Relaxed structures: TaRh2Al

The outermost plane of Al on both faces of a (110) film of TaRh2Al was replaced by Ga, In or Sn. The film has 20 atoms in its cell. They relaxed, at the in-plane lattice that an earlier step gave it.

A (110) film of TaRh2Al, about 10 Å thick, relaxed in PBEsol:
20
Lattice="6.9021 0 0 0 4.0641 0 0 0 21.1277" pbc="T T F"
Al 3.451 0 6.357
Rh 1.79 2.032 6.542
Rh 5.113 2.032 6.542
Ta 0 0 6.693
Rh 1.901 0 8.51
Rh 5.001 0 8.51
Al 3.451 2.032 8.453
Ta 0 2.032 8.636
Ta 0 0 10.564
Al 3.451 0 10.564
Rh 1.938 2.032 10.564
Rh 4.964 2.032 10.564
Ta 0 2.032 12.492
Rh 1.901 0 12.618
Rh 5.001 0 12.618
Al 3.451 2.032 12.675
Ta 0 0 14.435
Rh 1.79 2.032 14.586
Rh 5.113 2.032 14.586
Al 3.451 0 14.771

A (110) film of TaRh2Al, about 10 Å thick, with Ga for the outermost Al, relaxed in PBEsol:
20
Lattice="6.9021 0 0 0 4.0641 0 0 0 21.4129" pbc="T T F"
Ga 3.451 0 6.418
Rh 1.8 2.032 6.696
Rh 5.102 2.032 6.696
Ta 0 0 6.835
Al 3.451 2.032 8.605
Rh 1.894 0 8.653
Rh 5.008 0 8.653
Ta 0 2.032 8.776
Ta 0 0 10.706
Al 3.451 0 10.706
Rh 1.937 2.032 10.706
Rh 4.965 2.032 10.706
Ta 0 2.032 12.637
Rh 1.894 0 12.76
Rh 5.008 0 12.76
Al 3.451 2.032 12.808
Ta 0 0 14.578
Rh 1.8 2.032 14.717
Rh 5.102 2.032 14.717
Ga 3.451 0 14.995

A (110) film of TaRh2Al, about 10 Å thick, with In for the outermost Al, relaxed in PBEsol:
20
Lattice="6.9021 0 0 0 4.0641 0 0 0 21.4129" pbc="T T F"
In 3.451 0 6.101
Rh 1.684 2.032 6.682
Rh 5.218 2.032 6.682
Ta 0 0 6.803
Al 3.451 2.032 8.552
Rh 1.881 0 8.652
Rh 5.021 0 8.652
Ta 0 2.032 8.826
Ta 0 0 10.706
Al 3.451 0 10.706
Rh 1.951 2.032 10.706
Rh 4.951 2.032 10.706
Ta 0 2.032 12.587
Rh 1.881 0 12.761
Rh 5.021 0 12.761
Al 3.451 2.032 12.861
Ta 0 0 14.61
Rh 1.684 2.032 14.731
Rh 5.218 2.032 14.731
In 3.451 0 15.312

A (110) film of TaRh2Al, about 10 Å thick, with Sn for the outermost Al, relaxed in PBEsol:
20
Lattice="6.9021 0 0 0 4.0641 0 0 0 21.4129" pbc="T T F"
Sn 3.451 0 6.143
Rh 1.766 2.032 6.702
Rh 5.136 2.032 6.702
Ta 0 0 6.821
Rh 1.889 0 8.646
Rh 5.013 0 8.646
Al 3.451 2.032 8.597
Ta 0 2.032 8.797
Ta 0 0 10.706
Al 3.451 0 10.706
Rh 1.944 2.032 10.706
Rh 4.958 2.032 10.706
Ta 0 2.032 12.616
Rh 1.889 0 12.767
Rh 5.013 0 12.767
Al 3.451 2.032 12.816
Ta 0 0 14.592
Rh 1.766 2.032 14.711
Rh 5.136 2.032 14.711
Sn 3.451 0 15.27
